Computed properties of RhGa2 (I4/mcm)

RhGa2 was built from RhSn2 (I4/mcm) by replacing Sn by Ga.

Our DFT code relaxed the cell in PBEsol, with our DFT code's soft PAW datasets, plane waves to 420 eV, Gaussian smearing of 0.1 eV. A copy was also relaxed with the machine-learned potential PET-OMAD-S and MS-B86bl (VASP).

Computing times, on virtual CPUs of a shared AMD EPYC server
Method | k-points | One run
PBEsol (our DFT code) | 8×8×8 | 27 s on 1 CPU
r2SCAN (our DFT code) | 8×8×8 | 21 s on 1 CPU
MS-B86bl (VASP) | 8×8×8 | not given
HISS (our DFT code) | 7×7×7 | 49 s on 4 CPUs
HSE06 (our DFT code) | 7×7×7 | 48 s on 4 CPUs
PET-OMAD-S | n/a | under 1 s on 1 CPU
One run is the wall time to compute the 6-atom cell from scratch, at fixed geometry with those k-points, plus any analysis of its bands, orbitals and charges, which differs between methods.

MS-B86bl is a meta-GGA “made simple”, meant for molecules on metals. The density of states is a broadened average over interpolated bands, and can be 20% or more from the value at the Fermi level itself.

Formation energy (eV/atom): PBEsol gives −0.476, PET-OMAD-S gives −0.506, MS-B86bl gives −0.496
Volume per atom (Å³): PBEsol gives 15.60, PET-OMAD-S gives 15.54, MS-B86bl gives 16.09
Bulk modulus (GPa): PBEsol gives 121, PET-OMAD-S gives 100
Density of states at E_F (states/eV per atom): PBEsol gives 0.48, MS-B86bl gives 0.49
Shear modulus (GPa): PBEsol gives 44, PET-OMAD-S gives 39
Highest phonon at Γ (cm⁻¹): PBEsol gives 283, PET-OMAD-S gives 286

It has no band gap in PBEsol, and the states at the Fermi level are mainly Ga p and Rh d. With 11×11×11 k-points in place of 8×8×8, PBEsol gives a density of states at E_F of 0.42 states/eV per atom.

At 0 K, PBEsol finds no imaginary vibration at the zone centre, though PET-OMAD-S finds a vibration that is very soft or unstable. r2SCAN in our DFT code and the hybrid HISS in our DFT code relax the crystal into a higher symmetry, or very nearly so.

Tetragonal, I4/mcm (No. 140), with a = 5.835 Å, c = 5.499 Å
Rh 4a (0, 0, 1/4)
Ga 8h (0.329, 0.171, 0)